Relaxed structures: HfSn2O6

In HfSn2O6, every Sn atom was replaced by Ti, Nb or Ta. Each began in the structure of HfSn2O6, and the atoms and the lattice relaxed within its symmetry.

HfTi2O6 (I4/mmm), held on the lattice of HfSn2O6, relaxed in PBEsol (VASP):
{"group": "I4/mmm", "cell": {"a": 3.585, "c": 15.205}, "sites": [["Hf", "2b", 0, 0, 0.5], ["O", "4d", 0, 0.5, 0.25], ["O", "8g", 0, 0.5, 0.0859], ["Ti", "4e", 0, 0, 0.1682]]}
